Relaxed structures: SiO2

Biaxial strain was applied to SiO2 in the (001) plane. Positive strain is tensile. The atoms and the rest of the lattice relaxed, so that the only stress is the imposed one.

SiO2 (P21/c), relaxed in optPBE-vdW (VASP):
{"group": "P2_1/c", "cell": {"a": 8.466, "b": 4.873, "c": 9.658, "beta": 123.35}, "sites": [["O", "4e", 0.0636, 0.2475, 0.264], ["O", "4e", 0.1936, 0.6481, 0.6622], ["O", "4e", 0.2998, 0.6325, 0.9746], ["O", "4e", 0.4716, 0.0198, 0.7897], ["Si", "4e", 0.1243, 0.5749, 0.7853], ["Si", "4e", 0.3736, 0.7366, 0.1606]]}

SiO2 (P21/c), -0.8% biaxial strain in the (001) plane, relaxed in r2SCAN (our DFT code):
{"group": "P2_1/c", "cell": {"a": 8.476, "b": 4.961, "c": 9.99, "beta": 125.2}, "sites": [["O", "4e", 0.056, 0.1391, 0.2661], ["O", "4e", 0.1966, 0.7266, 0.6711], ["O", "4e", 0.3046, 0.7241, 0.9747], ["O", "4e", 0.4412, 0.1111, 0.7233], ["Si", "4e", 0.1255, 0.67, 0.7872], ["Si", "4e", 0.3752, 0.6954, 0.1624]]}

SiO2 (P21/c), -0.8% biaxial strain in the (001) plane, relaxed in PBEsol (our DFT code):
{"group": "P2_1/c", "cell": {"a": 8.597, "b": 5.003, "c": 9.986, "beta": 124.44}, "sites": [["O", "4e", 0.0541, 0.169, 0.271], ["O", "4e", 0.2011, 0.6769, 0.674], ["O", "4e", 0.2966, 0.6959, 0.9743], ["O", "4e", 0.4584, 0.0493, 0.7585], ["Si", "4e", 0.1246, 0.6371, 0.7883], ["Si", "4e", 0.3743, 0.731, 0.1634]]}

SiO2 (P21/c), -0.8% biaxial strain in the (001) plane, relaxed in optPBE-vdW (VASP):
{"group": "P2_1/c", "cell": {"a": 8.359, "b": 4.932, "c": 9.926, "beta": 125.09}, "sites": [["O", "4e", 0.0642, 0.1655, 0.2677], ["O", "4e", 0.1878, 0.7157, 0.6573], ["O", "4e", 0.3137, 0.7168, 0.9696], ["O", "4e", 0.4327, 0.1223, 0.7206], ["Si", "4e", 0.1255, 0.6523, 0.7823], ["Si", "4e", 0.3752, 0.6908, 0.1577]]}

SiO2 (P21/c), -1.6% biaxial strain in the (001) plane, relaxed in r2SCAN (our DFT code) (doubtful: two programs disagree under PBEsol):
{"group": "P2_1/c", "cell": {"a": 8.406, "b": 4.921, "c": 9.799, "beta": 123.48}, "sites": [["O", "4e", 0.0562, 0.2017, 0.2607], ["O", "4e", 0.1985, 0.678, 0.6697], ["O", "4e", 0.2994, 0.6578, 0.9738], ["O", "4e", 0.4576, 0.0623, 0.7664], ["Si", "4e", 0.1249, 0.6107, 0.7869], ["Si", "4e", 0.3745, 0.7142, 0.162]]}

SiO2 (P21/c), -1.6% biaxial strain in the (001) plane, relaxed in PBEsol (our DFT code) (doubtful: two programs disagree under PBEsol):
{"group": "P2_1/c", "cell": {"a": 8.527, "b": 4.963, "c": 9.915, "beta": 123.67}, "sites": [["O", "4e", 0.0536, 0.1889, 0.26], ["O", "4e", 0.201, 0.6841, 0.6749], ["O", "4e", 0.2967, 0.6623, 0.9761], ["O", "4e", 0.4609, 0.0598, 0.7669], ["Si", "4e", 0.125, 0.6208, 0.7892], ["Si", "4e", 0.3743, 0.7155, 0.1641]]}

SiO2 (P21/c), -1.6% biaxial strain in the (001) plane, relaxed in optPBE-vdW (VASP):
{"group": "P2_1/c", "cell": {"a": 8.289, "b": 4.892, "c": 9.643, "beta": 122.92}, "sites": [["O", "4e", 0.0645, 0.2395, 0.2622], ["O", "4e", 0.1904, 0.6577, 0.6556], ["O", "4e", 0.3059, 0.6403, 0.9695], ["O", "4e", 0.4555, 0.0519, 0.7745], ["Si", "4e", 0.1245, 0.5821, 0.7824], ["Si", "4e", 0.3745, 0.7195, 0.1576]]}

SiO2 (P21/c), -2.4% biaxial strain in the (001) plane, relaxed in r2SCAN (our DFT code) (doubtful: two programs disagree under PBEsol):
{"group": "P2_1/c", "cell": {"a": 8.338, "b": 4.881, "c": 9.726, "beta": 123.14}, "sites": [["O", "4e", 0.0591, 0.2184, 0.2601], ["O", "4e", 0.1969, 0.6713, 0.6668], ["O", "4e", 0.3003, 0.647, 0.9732], ["O", "4e", 0.4573, 0.0607, 0.7705], ["Si", "4e", 0.125, 0.598, 0.7862], ["Si", "4e", 0.3744, 0.7137, 0.161]]}

SiO2 (P21/c), -2.4% biaxial strain in the (001) plane, relaxed in PBEsol (our DFT code) (doubtful: two programs disagree under PBEsol):
{"group": "P2_1/c", "cell": {"a": 8.457, "b": 4.922, "c": 9.866, "beta": 123.26}, "sites": [["O", "4e", 0.0554, 0.2015, 0.2571], ["O", "4e", 0.2002, 0.6843, 0.6736], ["O", "4e", 0.2977, 0.6504, 0.9758], ["O", "4e", 0.458, 0.0691, 0.7679], ["Si", "4e", 0.1253, 0.6117, 0.7889], ["Si", "4e", 0.3743, 0.7077, 0.1635]]}

SiO2 (P21/c), -2.4% biaxial strain in the (001) plane, relaxed in optPBE-vdW (VASP):
{"group": "P2_1/c", "cell": {"a": 8.223, "b": 4.852, "c": 9.579, "beta": 122.35}, "sites": [["O", "4e", 0.0655, 0.2468, 0.7587], ["O", "4e", 0.19, 0.6569, 0.6551], ["O", "4e", 0.306, 0.6259, 0.9699], ["O", "4e", 0.4553, 0.056, 0.7779], ["Si", "4e", 0.1248, 0.5715, 0.7826], ["Si", "4e", 0.3744, 0.7138, 0.1574]]}

SiO2 (P21/c), -2.4% biaxial strain in the (001) plane, relaxed in r2SCAN+D3(BJ)-ATM (our DFT code):
{"group": "P2_1/c", "cell": {"a": 8.172, "b": 4.822, "c": 9.532, "beta": 122.48}, "sites": [["O", "4e", 0.0635, 0.245, 0.258], ["O", "4e", 0.1918, 0.662, 0.6578], ["O", "4e", 0.3047, 0.6294, 0.9704], ["O", "4e", 0.4549, 0.0607, 0.7752], ["Si", "4e", 0.1249, 0.5775, 0.7832], ["Si", "4e", 0.3745, 0.7112, 0.1582]]}

SiO2 (P21/c), -2.4% biaxial strain in the (001) plane, other dimensions held, relaxed in r2SCAN (our DFT code):
{"group": "P2_1/c", "cell": {"a": 8.341, "b": 4.881, "c": 9.942, "beta": 124.96}, "sites": [["O", "4e", 0.0611, 0.1607, 0.2629], ["O", "4e", 0.1938, 0.7286, 0.6678], ["O", "4e", 0.3083, 0.7101, 0.9739], ["O", "4e", 0.4344, 0.1319, 0.7212], ["Si", "4e", 0.1263, 0.6563, 0.7863], ["Si", "4e", 0.3748, 0.6812, 0.1608]]}

SiO2 (P21/c), -2.4% biaxial strain in the (001) plane, other dimensions held, relaxed in PBEsol (our DFT code):
{"group": "P2_1/c", "cell": {"a": 8.461, "b": 4.922, "c": 10.043, "beta": 125.17}, "sites": [["O", "4e", 0.0602, 0.1485, 0.2648], ["O", "4e", 0.1963, 0.7331, 0.6725], ["O", "4e", 0.3051, 0.7209, 0.9761], ["O", "4e", 0.4364, 0.1272, 0.7198], ["Si", "4e", 0.1261, 0.6668, 0.7885], ["Si", "4e", 0.3748, 0.6855, 0.163]]}

SiO2 (P21/c), -2.4% biaxial strain in the (001) plane, other dimensions held, relaxed in optPBE-vdW (VASP):
{"group": "P2_1/c", "cell": {"a": 8.226, "b": 4.852, "c": 9.886, "beta": 124.93}, "sites": [["O", "4e", 0.0698, 0.1864, 0.2669], ["O", "4e", 0.1849, 0.7134, 0.6537], ["O", "4e", 0.3166, 0.7076, 0.9685], ["O", "4e", 0.4269, 0.1364, 0.7189], ["Si", "4e", 0.1262, 0.6391, 0.7812], ["Si", "4e", 0.3747, 0.6822, 0.1558]]}
